Tetragonal CaZn4O5 from first principles

This crystal was modelled from MgZn4O5 (I4/mmm; itself made from ZnO by substitution) by replacing Mg by Ca.

Structure relaxed by HSE06 in our DFT code. Relaxed separately: r2SCAN (our DFT code) and the machine-learned potential MACE-MPA-0.

Computing times, on virtual CPUs of a shared AMD EPYC server
Method | k-points | One run
HSE06 (our DFT code) | 10×10×10 | 47 s on 16 CPUs
r2SCAN (our DFT code) | 10×10×10 | 53 s on 1 CPU
OFR2 (VASP) | 10×10×10 | not given
r2SCAN+D3(BJ) (our DFT code) | 10×10×10 | 35 s on 1 CPU
DD-RSH-CAM (our DFT code) | 6×6×6 | 1.7 min on 2 CPUs
HSE06+BSE (VASP) | 8×8×8 | not given
MACE-MPA-0 | n/a | under 1 s on 1 CPU
One run is the wall time to compute the 10-atom cell from scratch, at fixed geometry with those k-points, plus any analysis of its bands, orbitals and charges, which differs between methods. One run of DD-RSH-CAM (our DFT code) leaves out the run for its permittivity. The time of a method with +BSE in its name includes its semilocal bands and screening, but not the run whose gap it borrows.

A machine-learned potential finds that this structure, once disturbed, distorts and gains at least 109 meV per atom.

Property | HSE06 | r2SCAN | MACE-MPA-0
Band gap (eV) | 2.61 | 1.50 | n/a
Formation energy (eV/atom) | −1.674 | −1.812 | −1.726
Volume per atom (Å³) | 10.64 | 10.59 | 11.09
Bulk modulus (GPa) | n/a | n/a | 140
Harmonic-mean electron mass (m_e) | n/a | 0.222 | n/a
Harmonic-mean hole mass (m_e) | n/a | 1.05 | n/a

In HSE06 the gap is indirect. The hybrid DD-RSH-CAM in our DFT code disagrees on the band gap, giving 3.93 eV. Local-orbital LDA in the program CP2K disagrees on the band gap, giving 0.78 eV. Excitons were added by the Bethe-Salpeter equation (HSE06+BSE, in VASP), on r2SCAN bands moved rigidly to the gap of HSE06. The equation's k-mesh and limited bands can put its refractive index 5% off, or 10% near the absorption edge. HSE06's gap is often 1 to 3 eV too narrow in a wide-gap crystal, and about 1 eV in a thin film, which puts the excitons too low by as much, and an index up to 15% too high. In HSE06+BSE, the mean refractive index at 589 nm is 2.19.

At 0 K, PBEsol in our DFT code finds no imaginary vibration at the zone centre, though MACE-MPA-0 finds it unstable, with imaginary vibration at the zone centre (down to 51i cm⁻¹).

The crystal is tetragonal (I4/mmm). Its primitive cell in POSCAR format:
CaZn4O5
1.0
0 -3.156 0
-3.156 0 0
1.578 -1.578 -10.68
O Ca Zn
5 1 4
Direct
0.798 0.202 0.404
0.202 0.798 0.596
0.6078 0.3922 0.7845
0 0 0
0.3922 0.6078 0.2155
0.5 0.5 0
0.8936 0.1064 0.2127
0.2974 0.7026 0.4051
0.7026 0.2974 0.5949
0.1064 0.8936 0.7873